Relaxed structures: GeSiCSn

One point defect at a time was put into GeSiCSn: Si vacancy; Sn-on-Si antisite. The perfect cell has 32 atoms. Its lattice was held, and the atoms relaxed.

GeSiCSn (P-4m2), relaxed in PBE (VASP):
{"group": "P-4m2", "cell": {"a": 3.697, "c": 10.95}, "sites": [["C", "2g", 0, 0.5, 0.617], ["Ge", "2g", 0, 0.5, 0.1659], ["Si", "2f", 0.5, 0.5, 0.3001], ["Sn", "1a", 0, 0, 0], ["Sn", "1d", 0, 0, 0.5]]}

A neutral Si vacancy in GeSiCSn (P-4m2), 32-atom cell, relaxed in PBE (VASP):
31
Lattice="0 7.3943 0 -7.3943 0 0 3.6972 3.6972 10.9503" pbc="T T T"
Sn -1.916 1.479 0.188
Sn -1.916 5.912 0.188
Ge -5.621 3.696 1.736
Ge -1.905 3.696 1.684
Ge -5.534 7.393 1.767
Ge -0.449 7.393 3.039
Si -3.734 3.696 3.196
Si -0.095 3.696 3.228
Si -3.463 7.393 3.16
C -3.718 1.871 4.118
C -3.718 5.52 4.118
C -0.097 1.96 4.155
C -0.097 5.431 4.155
Sn 1.787 1.859 5.35
Sn 1.787 5.533 5.35
Sn -1.907 1.876 5.455
Sn -1.907 5.515 5.455
C 1.788 7.393 6.621
C 1.806 3.696 6.671
C -1.899 7.393 6.717
C -1.928 3.696 6.767
Si -3.8 7.393 7.624
Si -0.008 7.393 7.612
Si -3.777 3.696 7.671
Si -0.039 3.696 7.655
Ge -3.907 5.559 9.125
Ge 0.103 5.563 9.105
Ge -3.907 9.226 9.125
Ge 0.103 9.223 9.105
Sn -1.89 5.538 10.817
Sn -1.89 9.248 10.817

A neutral Sn-on-Si antisite in GeSiCSn (P-4m2), 32-atom cell, relaxed in PBE (VASP):
32
Lattice="0 7.3943 0 -7.3943 0 0 3.6972 3.6972 10.9503" pbc="T T T"
Ge -5.324 7.394 1.643
Ge -2.07 7.394 1.643
Ge -5.562 3.697 1.844
Ge -1.833 3.697 1.844
Sn 0 7.394 3.16
Si -3.697 3.697 3.284
Si 0 3.697 3.321
Si -3.697 7.394 3.344
C -3.697 1.865 4.201
C -3.697 5.529 4.201
C 0 2.025 4.307
C 0 5.369 4.307
Sn -5.525 1.888 5.514
Sn -1.87 1.888 5.514
Sn -5.525 5.506 5.514
Sn -1.87 5.506 5.514
C -1.847 7.394 6.722
C 1.847 7.394 6.722
C -1.892 3.697 6.827
C 1.892 3.697 6.827
Si -3.697 7.394 7.642
Si 0 7.394 7.607
Si -3.697 3.697 7.734
Si 0 3.697 7.707
Ge -3.697 5.571 9.147
Ge 0 5.588 9.098
Ge -3.697 9.218 9.147
Ge 0 9.201 9.098
Sn -1.827 5.619 10.918
Sn 1.827 5.619 10.918
Sn -1.827 9.17 10.918
Sn 1.827 9.17 10.918
